Relaxed structures: Ca3Ag3AsP2

One point defect at a time was put into Ca3Ag3AsP2: Ca vacancy; P vacancy (next to 6 Ag and 3 Ca). The perfect cell has 27 atoms. Its lattice was held, and the atoms relaxed.

A neutral Ca vacancy in Ca3Ag3AsP2 (P3), 27-atom cell, relaxed in PBEsol (GPAW):
26
Lattice="6.9931 0 4.1802 -3.4966 6.0562 4.1802 -3.4966 -6.0562 4.1802" pbc="T T T"
P 0.016 -0.019 2.072
Ag -0.854 1.579 4.142
As -0.008 -4.037 4.182
P 3.494 -2.012 4.181
Ag -0.901 -1.448 4.166
Ag 1.712 -0.02 4.166
As -3.499 1.995 4.202
P 0.037 4.029 4.23
Ca -2.146 -3.521 6.266
Ca 1.468 -2.489 6.275
Ca -2.953 -0.094 6.28
P -0.009 0.004 6.28
Ca 4.126 0.039 6.266
Ca 1.496 2.527 6.283
Ca -2.018 3.542 6.261
As -0.006 -4.033 8.343
P 3.522 -2.011 8.311
Ag -5.282 -0.1 8.311
Ag 2.626 4.582 8.331
Ag 2.646 -4.484 8.381
Ag -0.86 -1.479 8.404
Ag 1.715 -0.107 8.424
Ag -0.817 1.499 8.364
Ca 1.424 2.518 10.446
Ca -2.897 -0.017 10.451
P 0.009 -0.021 10.462
